Relaxed structures: HgZnSSe

In HgZnSSe, every Hg atom was replaced by Mg or Cd. Each began in the structure of HgZnSSe, and the atoms and the lattice relaxed within its symmetry.

HgZnSSe (R3m), relaxed in r2SCAN (VASP):
{"group": "R3m", "cell": {"a": 4.095, "c": 20.112}, "sites": [["Hg", "3a", 0, 0, 0.0003], ["S", "3a", 0, 0, 0.6186], ["Se", "3a", 0, 0, 0.1319], ["Zn", "3a", 0, 0, 0.5035]]}

MgZnSSe (R3m), relaxed in r2SCAN (VASP):
{"group": "R3m", "cell": {"a": 4.007, "c": 19.602}, "sites": [["Mg", "3a", 0, 0, 0.9969], ["S", "3a", 0, 0, 0.624], ["Se", "3a", 0, 0, 0.1285], ["Zn", "3a", 0, 0, 0.5048]]}

CdZnSSe (R3m), relaxed in r2SCAN (VASP):
{"group": "R3m", "cell": {"a": 4.078, "c": 20.034}, "sites": [["Cd", "3a", 0, 0, 0.9992], ["S", "3a", 0, 0, 0.6199], ["Se", "3a", 0, 0, 0.1313], ["Zn", "3a", 0, 0, 0.504]]}

CdZnSSe (R3m), held on the lattice of HgZnSSe, relaxed in r2SCAN (VASP):
{"group": "R3m", "cell": {"a": 4.095, "c": 20.112}, "sites": [["Cd", "3a", 0, 0, 0.9991], ["S", "3a", 0, 0, 0.6199], ["Se", "3a", 0, 0, 0.1313], ["Zn", "3a", 0, 0, 0.504]]}

CdZnSSe (R3m), held on the lattice of HgZnSSe, relaxed in PBEsol (VASP):
{"group": "R3m", "cell": {"a": 4.072, "c": 19.955}, "sites": [["Cd", "3a", 0, 0, 0.0011], ["S", "3a", 0, 0, 0.3798], ["Se", "3a", 0, 0, 0.8688], ["Zn", "3a", 0, 0, 0.496]]}
